Relaxed structures: ScNiCu

In ScNiCu, one Cu atom in 9 was replaced by Mn, Pd or Pt. All runs used one cell of 27 atoms, in which the atoms and the lattice relaxed.

ScNiCu (I4mm), relaxed in PBEsol (our DFT code):
{"group": "I4mm", "cell": {"a": 3.186, "c": 8.258}, "sites": [["Cu", "2a", 0, 0, 0.6822], ["Ni", "2a", 0, 0, 0.3329], ["Sc", "2a", 0, 0, 0.0005]]}

ScNiCu (I4mm), relaxed in SG4 (VASP):
{"group": "I4mm", "cell": {"a": 3.19, "c": 8.309}, "sites": [["Cu", "2a", 0, 0, 0.6828], ["Ni", "2a", 0, 0, 0.3323], ["Sc", "2a", 0, 0, 0.0005]]}

ScNiCu (I4mm), relaxed in r2SCAN+rVV10 (our DFT code):
{"group": "I4mm", "cell": {"a": 3.188, "c": 8.32}, "sites": [["Cu", "2a", 0, 0, 0.6829], ["Ni", "2a", 0, 0, 0.3322], ["Sc", "2a", 0, 0, 0.0006]]}

ScNiCu (I4mm), relaxed in HSE06 (our DFT code):
{"group": "I4mm", "cell": {"a": 3.236, "c": 8.336}, "sites": [["Cu", "2a", 0, 0, 0.6802], ["Ni", "2a", 0, 0, 0.3367], ["Sc", "2a", 0, 0, 0.9987]]}

Mn substituting for Cu in ScNiCu (I4mm), 1 in 9, spin-polarized, relaxed in r2SCAN (our DFT code):
{"group": "I4mm", "cell": {"a": 9.615, "c": 8.428}, "sites": [["Cu", "8c", 0.1716, 0.1716, 0.1821], ["Cu", "8d", 0, 0.3269, 0.6816], ["Mn", "2a", 0, 0, 0.6972], ["Ni", "2a", 0, 0, 0.3418], ["Ni", "8c", 0.1624, 0.1624, 0.8354], ["Ni", "8d", 0, 0.3366, 0.3273], ["Sc", "2a", 0, 0, 0.0235], ["Sc", "8c", 0.1689, 0.1689, 0.4929], ["Sc", "8d", 0, 0.3346, 0.0001]]}

Mn substituting for Cu in ScNiCu (I4mm), 1 in 9, spin-polarized, relaxed in PBEsol (our DFT code):
{"group": "I4mm", "cell": {"a": 9.554, "c": 8.335}, "sites": [["Cu", "8c", 0.1715, 0.1715, 0.1823], ["Cu", "8d", 0, 0.3278, 0.6808], ["Mn", "2a", 0, 0, 0.6974], ["Ni", "2a", 0, 0, 0.3396], ["Ni", "8c", 0.1616, 0.1616, 0.8348], ["Ni", "8d", 0, 0.3362, 0.3284], ["Sc", "2a", 0, 0, 0.022], ["Sc", "8c", 0.1681, 0.1681, 0.4942], ["Sc", "8d", 0, 0.3345, 0.9999]]}

Mn substituting for Cu in ScNiCu (I4mm), 1 in 9, spin-polarized, relaxed in r2SCAN+rVV10 (our DFT code):
{"group": "I4mm", "cell": {"a": 9.574, "c": 8.402}, "sites": [["Cu", "8c", 0.1714, 0.1714, 0.1823], ["Cu", "8d", 0, 0.327, 0.6817], ["Mn", "2a", 0, 0, 0.6969], ["Ni", "2a", 0, 0, 0.3412], ["Ni", "8c", 0.1626, 0.1626, 0.8352], ["Ni", "8d", 0, 0.3367, 0.3271], ["Sc", "2a", 0, 0, 0.0233], ["Sc", "8c", 0.1689, 0.1689, 0.4931], ["Sc", "8d", 0, 0.3346, 0.0003]]}

Mn substituting for Cu in ScNiCu (I4mm), 1 in 9, spin-polarized, relaxed in HSE06 (our DFT code) (doubtful):
{"group": "I4mm", "cell": {"a": 9.792, "c": 8.473}, "sites": [["Cu", "8c", 0.1696, 0.1696, 0.1819], ["Cu", "8d", 0, 0.3292, 0.6794], ["Mn", "2a", 0, 0, 0.6952], ["Ni", "2a", 0, 0, 0.3413], ["Ni", "8c", 0.164, 0.164, 0.8329], ["Ni", "8d", 0, 0.335, 0.327], ["Sc", "2a", 0, 0, 0.024], ["Sc", "8c", 0.1695, 0.1695, 0.4969], ["Sc", "8d", 0, 0.3334, 0.0018]]}

Pd substituting for Cu in ScNiCu (I4mm), 1 in 9, relaxed in r2SCAN (our DFT code):
{"group": "I4mm", "cell": {"a": 9.628, "c": 8.377}, "sites": [["Cu", "8c", 0.1659, 0.1659, 0.1797], ["Cu", "8d", 0, 0.3302, 0.6858], ["Ni", "2a", 0, 0, 0.3175], ["Ni", "8c", 0.1758, 0.1758, 0.8378], ["Ni", "8d", 0, 0.3328, 0.3318], ["Pd", "2a", 0, 0, 0.6783], ["Sc", "2a", 0, 0, 0.9946], ["Sc", "8c", 0.1663, 0.1663, 0.4998], ["Sc", "8d", 0, 0.3344, 0.0026]]}

Pd substituting for Cu in ScNiCu (I4mm), 1 in 9, relaxed in PBEsol (our DFT code):
{"group": "I4mm", "cell": {"a": 9.576, "c": 8.298}, "sites": [["Cu", "8c", 0.1662, 0.1662, 0.1792], ["Cu", "8d", 0, 0.33, 0.6849], ["Ni", "2a", 0, 0, 0.319], ["Ni", "8c", 0.1749, 0.1749, 0.8385], ["Ni", "8d", 0, 0.3331, 0.332], ["Pd", "2a", 0, 0, 0.6784], ["Sc", "2a", 0, 0, 0.9958], ["Sc", "8c", 0.1662, 0.1662, 0.4997], ["Sc", "8d", 0, 0.3344, 0.0025]]}

Pd substituting for Cu in ScNiCu (I4mm), 1 in 9, relaxed in r2SCAN+rVV10 (our DFT code):
{"group": "I4mm", "cell": {"a": 9.586, "c": 8.351}, "sites": [["Cu", "8c", 0.166, 0.166, 0.1797], ["Cu", "8d", 0, 0.3301, 0.6858], ["Ni", "2a", 0, 0, 0.3178], ["Ni", "8c", 0.1757, 0.1757, 0.8376], ["Ni", "8d", 0, 0.3328, 0.3315], ["Pd", "2a", 0, 0, 0.6787], ["Sc", "2a", 0, 0, 0.995], ["Sc", "8c", 0.1663, 0.1663, 0.5], ["Sc", "8d", 0, 0.3344, 0.0027]]}

Pd substituting for Cu in ScNiCu (I4mm), 1 in 9, relaxed in HSE06 (our DFT code):
{"group": "I4mm", "cell": {"a": 9.723, "c": 8.367}, "sites": [["Cu", "8c", 0.1666, 0.1666, 0.178], ["Cu", "8d", 0, 0.3309, 0.6824], ["Ni", "2a", 0, 0, 0.3198], ["Ni", "8c", 0.1748, 0.1748, 0.8418], ["Ni", "8d", 0, 0.3322, 0.3366], ["Pd", "2a", 0, 0, 0.6753], ["Sc", "2a", 0, 0, 0.9935], ["Sc", "8c", 0.1663, 0.1663, 0.4983], ["Sc", "8d", 0, 0.3341, 0.0007]]}

Pt substituting for Cu in ScNiCu (I4mm), 1 in 9, relaxed in r2SCAN (our DFT code):
{"group": "I4mm", "cell": {"a": 9.624, "c": 8.392}, "sites": [["Cu", "8c", 0.1674, 0.1674, 0.1803], ["Cu", "8d", 0, 0.3313, 0.6857], ["Ni", "2a", 0, 0, 0.3147], ["Ni", "8c", 0.174, 0.174, 0.8387], ["Ni", "8d", 0, 0.333, 0.3312], ["Pt", "2a", 0, 0, 0.6761], ["Sc", "2a", 0, 0, 0.9972], ["Sc", "8c", 0.1658, 0.1658, 0.4997], ["Sc", "8d", 0, 0.3345, 0.0026]]}

Pt substituting for Cu in ScNiCu (I4mm), 1 in 9, relaxed in PBEsol (our DFT code):
{"group": "I4mm", "cell": {"a": 9.574, "c": 8.311}, "sites": [["Cu", "8c", 0.1675, 0.1675, 0.1798], ["Cu", "8d", 0, 0.3308, 0.6848], ["Ni", "2a", 0, 0, 0.3168], ["Ni", "8c", 0.1733, 0.1733, 0.8392], ["Ni", "8d", 0, 0.3334, 0.3314], ["Pt", "2a", 0, 0, 0.6765], ["Sc", "2a", 0, 0, 0.9984], ["Sc", "8c", 0.1657, 0.1657, 0.4995], ["Sc", "8d", 0, 0.3345, 0.0025]]}

Pt substituting for Cu in ScNiCu (I4mm), 1 in 9, relaxed in SG4 (VASP):
{"group": "I4mm", "cell": {"a": 9.58, "c": 8.359}, "sites": [["Cu", "8c", 0.1675, 0.1675, 0.1806], ["Cu", "8d", 0, 0.3305, 0.6854], ["Ni", "2a", 0, 0, 0.3179], ["Ni", "8c", 0.1727, 0.1727, 0.8384], ["Ni", "8d", 0, 0.3335, 0.3306], ["Pt", "2a", 0, 0, 0.6766], ["Sc", "2a", 0, 0, 0.9984], ["Sc", "8c", 0.1657, 0.1657, 0.4995], ["Sc", "8d", 0, 0.3345, 0.0025]]}

Pt substituting for Cu in ScNiCu (I4mm), 1 in 9, relaxed in r2SCAN+rVV10 (our DFT code):
{"group": "I4mm", "cell": {"a": 9.582, "c": 8.367}, "sites": [["Cu", "8c", 0.1675, 0.1675, 0.1803], ["Cu", "8d", 0, 0.331, 0.6857], ["Ni", "2a", 0, 0, 0.315], ["Ni", "8c", 0.1738, 0.1738, 0.8386], ["Ni", "8d", 0, 0.333, 0.3308], ["Pt", "2a", 0, 0, 0.6767], ["Sc", "2a", 0, 0, 0.998], ["Sc", "8c", 0.1658, 0.1658, 0.4996], ["Sc", "8d", 0, 0.3346, 0.0027]]}

Pt substituting for Cu in ScNiCu (I4mm), 1 in 9, relaxed in HSE06 (our DFT code):
{"group": "I4mm", "cell": {"a": 9.719, "c": 8.379}, "sites": [["Cu", "8c", 0.1674, 0.1674, 0.1787], ["Cu", "8d", 0, 0.3314, 0.6825], ["Ni", "2a", 0, 0, 0.3187], ["Ni", "8c", 0.173, 0.173, 0.8423], ["Ni", "8d", 0, 0.3333, 0.3359], ["Pt", "2a", 0, 0, 0.672], ["Sc", "2a", 0, 0, 0.9944], ["Sc", "8c", 0.1655, 0.1655, 0.4986], ["Sc", "8d", 0, 0.3342, 0.0009]]}
